Relaxed structures: Nb5Mn5Si6

Hydrostatic pressure was applied to Nb5Mn5Si6. The atoms and the lattice relaxed at each pressure.

Nb5Mn5Si6 (P31m), at 2 GPa, spin-polarized, relaxed in PBE:
{"group": "P31m", "cell": {"a": 7.207, "c": 5.041}, "sites": [["Mn", "2b", "1/3", "2/3", 0.0087], ["Mn", "3c", 0, 0.257, 0.2545], ["Nb", "2b", "1/3", "2/3", 0.4964], ["Nb", "3c", 0, 0.7596, 0.7238], ["Si", "3c", 0, 0.4021, 0.7997], ["Si", "3c", 0, 0.6168, 0.2186]]}

Nb5Mn5Si6 (P31m), at 4 GPa, spin-polarized, relaxed in PBE:
{"group": "P31m", "cell": {"a": 7.179, "c": 5.021}, "sites": [["Mn", "2b", "1/3", "2/3", 0.008], ["Mn", "3c", 0, 0.2574, 0.255], ["Nb", "2b", "1/3", "2/3", 0.4961], ["Nb", "3c", 0, 0.7608, 0.7234], ["Si", "3c", 0, 0.4026, 0.8005], ["Si", "3c", 0, 0.6172, 0.2183]]}

Nb5Mn5Si6 (P31m), at 6 GPa, spin-polarized, relaxed in PBE:
{"group": "P31m", "cell": {"a": 7.152, "c": 5.002}, "sites": [["Mn", "2b", "1/3", "2/3", 0.0072], ["Mn", "3c", 0, 0.2578, 0.2555], ["Nb", "2b", "1/3", "2/3", 0.4958], ["Nb", "3c", 0, 0.7619, 0.7231], ["Si", "3c", 0, 0.4032, 0.8013], ["Si", "3c", 0, 0.6177, 0.2181]]}
